Crystal record: Hg2GeSiP4 (I-4)

Hg2GeSiP4 was modelled from Cd2GeSiP4 (I-4) by replacing Cd by Hg.

HSE06: hybrid DFT (VASP), gave the structure
r2SCAN: meta-GGA DFT (VASP), relaxed for itself
MACE-MPA-0+D3(BJ): machine-learned potential, relaxed for itself
PBEsol: plane-wave DFT (VASP), relaxed for itself

Computing times, on virtual CPUs of a shared AMD EPYC server
Method | k-points | One run
HSE06 (VASP) | 2×2×2 | 6.9 min on 1 CPU
PBEsol (VASP) | 6×6×6 | 2.7 min on 1 CPU
r2SCAN (VASP) | 6×6×6 | 5.8 min on 2 CPUs
G0W0@HSE06 (VASP) | 3×3×3 | 58 min on 16 CPUs
evGW0@r2SCAN (VASP) | 3×3×3 | 27 min on 16 CPUs
MACE-MPA-0+D3(BJ) | n/a | under 1 s on 1 CPU
One run is the wall time to compute the 8-atom cell from scratch, at fixed geometry with those k-points, plus any analysis of its bands, orbitals and charges, which differs between methods. Semilocal runs correct the energies, forces and stresses of HSE06 (VASP) for a coarse k-mesh, and a single run's time leaves them out.

Spin-orbit coupling is left out of the properties listed below, though the crystal holds Hg. The formation energy's elemental references include orthorhombic P. The HSE06 k-mesh is coarse, which can put its gap about 0.1 eV off.

The crystal is tetragonal (I-4). Its primitive cell in extended XYZ format, in Å:
8
Lattice="-2.8413 2.8413 5.3735 2.8413 -2.8413 5.3735 2.8413 2.8413 -5.3735" pbc="T T T"
Si 0 2.841 2.687
P 1.456 -1.203 6.748
P 1.639 1.385 -1.375
P 1.385 4.044 1.375
P 1.203 1.456 3.999
Ge 0 0 5.373
Hg 0 0 0
Hg 2.841 0 2.687

Si has 4 P at 2.26 Å; Hg has 4 P at 2.55 Å; Ge has 4 P at 2.34 Å.

At 0 K, PBEsol finds no imaginary vibration at the zone centre.

Property | HSE06 | r2SCAN | MACE-MPA-0+D3(BJ) | PBEsol
Band gap (eV) | 1.56 | 1.00 | n/a | 0.63
Formation energy (eV/atom) | −0.073 | −0.055 | −0.003 | −0.044
Volume per atom (Å³) | 21.69 | 21.75 | 21.52 | 21.52
Bulk modulus (GPa) | 79 | 80 | 86 | 80
Harmonic-mean electron mass (m_e) | n/a | 0.088 | n/a | 0.063
Harmonic-mean hole mass (m_e) | n/a | 0.18 | n/a | 0.14
Shear modulus (GPa) | 45 | 43 | 28 | 41

In HSE06 the gap is direct; the valence edge is mainly P p; the conduction edge is mainly P s and Hg s. The self-consistent evGW0@r2SCAN in the program VASP gives a band gap of 1.50 eV.